Relaxed structures: K2CaC2O6

One point defect at a time was put into K2CaC2O6: C vacancy; K vacancy. The perfect cell has 33 atoms. Its lattice was held, and the atoms relaxed.

A neutral C vacancy in K2CaC2O6 (R-3m), 33-atom cell, spin-polarized, relaxed in r2SCAN (VASP):
32
Lattice="0 -3.1183 5.9786 0 -6.2367 -5.9786 8.1017 -4.6775 0" pbc="T T T"
O 2.031 -6.984 -4.903
K 5.304 -9.483 -3.727
K 8.086 -10.853 -2.156
K 5.417 -6.175 -2.156
O 2.701 -6.396 -1.665
C 2.701 -7.673 -1.464
O 5.427 -11.125 -1.445
O 1.577 -8.305 -1.361
O 3.825 -8.305 -1.361
C 8.099 -7.743 -1.399
O 8.076 -6.447 -1.445
O 1.125 -3.69 -1.444
O 6.989 -8.399 -1.327
Ca 0.019 -9.322 0.005
Ca 5.382 -9.322 0.005
Ca 2.701 -4.71 -0.043
O 3.37 -10.102 1.076
O 0.959 -5.713 1.128
O 4.442 -5.713 1.128
C 7.973 -11.03 1.377
C 5.529 -6.353 1.377
O 6.842 -10.399 1.454
O 6.661 -5.721 1.454
O 8.007 -12.312 1.568
O 5.496 -7.635 1.568
O 2.701 -3.366 1.784
K 2.701 -7.643 2.272
K 0.097 -3.246 2.252
K 2.701 -4.553 4.251
O 4.276 -6.808 4.534
C 5.404 -6.184 4.58
O 6.514 -6.84 4.651

A neutral C vacancy in K2CaC2O6 (R-3m), 33-atom cell, spin-polarized, relaxed in PBE (GPAW):
32
Lattice="0 -3.1378 6.1931 0 -6.2756 -6.1931 8.1522 -4.7067 0" pbc="T T T"
O 2.049 -6.997 -5.105
K 5.318 -9.57 -3.887
K 8.134 -10.905 -2.232
K 5.453 -6.198 -2.232
O 2.717 -6.421 -1.693
O 5.458 -11.177 -1.484
C 2.717 -7.705 -1.488
O 8.129 -6.471 -1.484
O 7.036 -8.429 -1.353
O 1.588 -8.338 -1.391
O 3.847 -8.338 -1.391
O 1.132 -3.693 -1.435
C 0 -3.065 -1.415
Ca 0.008 -9.367 -0.011
Ca 5.427 -9.367 -0.011
Ca 2.717 -4.748 -0.028
O 3.386 -10.134 1.088
O 0.958 -5.785 1.146
O 4.476 -5.785 1.146
C 8.013 -11.127 1.39
O 6.876 -10.494 1.447
C 5.574 -6.42 1.39
O 6.711 -5.787 1.447
O 8.045 -12.413 1.603
O 5.542 -7.706 1.603
O 2.717 -3.467 1.848
K 0.117 -3.294 2.306
K 2.717 -7.682 2.377
K 2.717 -4.559 4.419
O 6.551 -6.86 4.84
O 4.302 -6.831 4.758
C 5.435 -6.203 4.778

A neutral K vacancy in K2CaC2O6 (R-3m), 33-atom cell, spin-polarized, relaxed in r2SCAN (VASP):
32
Lattice="0 -3.1183 5.9786 0 -6.2367 -5.9786 8.1017 -4.6775 0" pbc="T T T"
C 2.757 -7.763 -4.557
O 1.643 -7.129 -4.509
O 3.871 -7.104 -4.548
K 5.409 -9.356 -3.705
K 5.565 -6.122 -2.358
K 0 -6.451 -2.297
O 5.333 -11.147 -1.452
O 6.985 -8.499 -1.521
O 3.885 -8.404 -1.476
O 2.769 -6.469 -1.452
O 1.116 -3.821 -1.521
C 2.773 -7.757 -1.361
C 0 -3.179 -1.445
O 0 -1.898 -1.331
O 1.671 -8.397 -1.182
Ca 5.454 -9.32 -0.021
Ca 2.648 -4.642 -0.021
Ca 0 -0.074 0.041
O 6.984 -10.365 1.357
O 5.317 -7.489 1.384
C 0 -6.32 1.398
C 5.344 -6.204 1.421
O 1.118 -5.688 1.357
O 4.231 -5.544 1.431
O 2.785 -2.811 1.384
O 0 -7.608 1.5
O 6.459 -5.569 1.469
K 2.693 -7.796 2.274
K 2.537 -4.563 3.621
O 4.217 -6.845 4.502
C 5.329 -6.198 4.617
O 6.431 -6.838 4.796

A neutral K vacancy in K2CaC2O6 (R-3m), 33-atom cell, spin-polarized, relaxed in PBE (GPAW):
32
Lattice="0 -3.1378 6.1931 0 -6.2756 -6.1931 8.1522 -4.7067 0" pbc="T T T"
C 2.778 -7.814 -4.75
O 1.659 -7.173 -4.707
O 3.897 -7.153 -4.731
K 5.444 -9.412 -3.825
K 5.644 -6.135 -2.467
K 0 -6.537 -2.412
O 5.375 -11.223 -1.474
O 3.9 -8.459 -1.493
O 7.031 -8.547 -1.535
O 2.778 -6.516 -1.474
O 1.121 -3.84 -1.535
C 0 -3.197 -1.454
C 2.783 -7.809 -1.385
O 0 -1.909 -1.339
O 1.672 -8.453 -1.224
Ca 5.486 -9.38 -0.019
Ca 2.666 -4.673 -0.019
Ca 0 -0.071 0.056
O 7.029 -10.423 1.385
O 5.349 -7.536 1.41
C 0 -6.351 1.422
C 5.374 -6.246 1.443
O 1.124 -5.717 1.385
O 2.804 -2.829 1.41
O 0 -7.647 1.527
O 4.255 -5.584 1.462
O 6.493 -5.604 1.486
K 2.708 -7.843 2.368
K 2.508 -4.566 3.726
O 4.253 -6.89 4.7
C 5.37 -6.24 4.808
O 6.48 -6.884 4.969
